Relaxed structures: Y3AlN4

In Y3AlN4, one N atom in 16 (next to 6 Y) was replaced by C, O or Ge. All runs used one cell of 32 atoms, in which the atoms and the lattice relaxed.

C substituting for N (next to 6 Y) in Y3AlN4 (R-3m), 1 in 16, spin-polarized, relaxed in PBEsol:
{"group": "R3m", "cell": {"a": 6.66, "c": 32.257}, "sites": [["Al", "3a", 0, 0, 0.0006], ["Al", "9b", 0.0064, 0.5032, 0], ["C", "3a", 0, 0, 0.8777], ["N", "3a", 0, 0, 0.122], ["N", "3a", 0, 0, 0.3679], ["N", "3a", 0, 0, 0.6326], ["N", "9b", 0.001, 0.5005, 0.1217], ["N", "9b", 0.1667, 0.3334, 0.211], ["N", "9b", 0.1674, 0.3348, 0.7011], ["N", "9b", 0.1684, 0.3368, 0.9662], ["Y", "3a", 0, 0, 0.2545], ["Y", "3a", 0, 0, 0.5004], ["Y", "3a", 0, 0, 0.7439], ["Y", "9b", 0.0023, 0.5011, 0.2566], ["Y", "9b", 0.1671, 0.3342, 0.0777], ["Y", "9b", 0.1677, 0.3354, 0.8325]]}

O substituting for N (next to 6 Y) in Y3AlN4 (R-3m), 1 in 16, relaxed in PBEsol:
{"group": "R3m", "cell": {"a": 6.629, "c": 32.132}, "sites": [["Al", "3a", 0, 0, 0.0001], ["Al", "9b", 0.0014, 0.5007, 0.0003], ["N", "3a", 0, 0, 0.123], ["N", "3a", 0, 0, 0.3671], ["N", "3a", 0, 0, 0.6315], ["N", "9b", 0.0002, 0.5001, 0.3672], ["N", "9b", 0.0016, 0.5008, 0.632], ["N", "9b", 0.1668, 0.3336, 0.2113], ["N", "9b", 0.1674, 0.3348, 0.4559], ["O", "3a", 0, 0, 0.878], ["Y", "3a", 0, 0, 0.2552], ["Y", "3a", 0, 0, 0.5001], ["Y", "3a", 0, 0, 0.7448], ["Y", "9b", 0.0033, 0.5017, 0.256], ["Y", "9b", 0.1667, 0.3335, 0.0781], ["Y", "9b", 0.168, 0.336, 0.8327]]}

Ge substituting for N (next to 6 Y) in Y3AlN4 (R-3m), 1 in 16, relaxed in PBEsol:
{"group": "R3m", "cell": {"a": 6.724, "c": 32.815}, "sites": [["Al", "3a", 0, 0, 0.0038], ["Al", "9b", 0.0273, 0.5137, 0.0001], ["Ge", "3a", 0, 0, 0.8781], ["N", "3a", 0, 0, 0.1196], ["N", "3a", 0, 0, 0.3678], ["N", "3a", 0, 0, 0.6348], ["N", "9b", 0.0015, 0.5008, 0.1204], ["N", "9b", 0.1671, 0.3342, 0.2109], ["N", "9b", 0.1711, 0.3422, 0.7015], ["N", "9b", 0.1735, 0.3469, 0.9672], ["Y", "3a", 0, 0, 0.2503], ["Y", "3a", 0, 0, 0.5025], ["Y", "3a", 0, 0, 0.7414], ["Y", "9b", 0.0144, 0.5072, 0.2615], ["Y", "9b", 0.1683, 0.3365, 0.0775], ["Y", "9b", 0.1733, 0.3466, 0.8281]]}
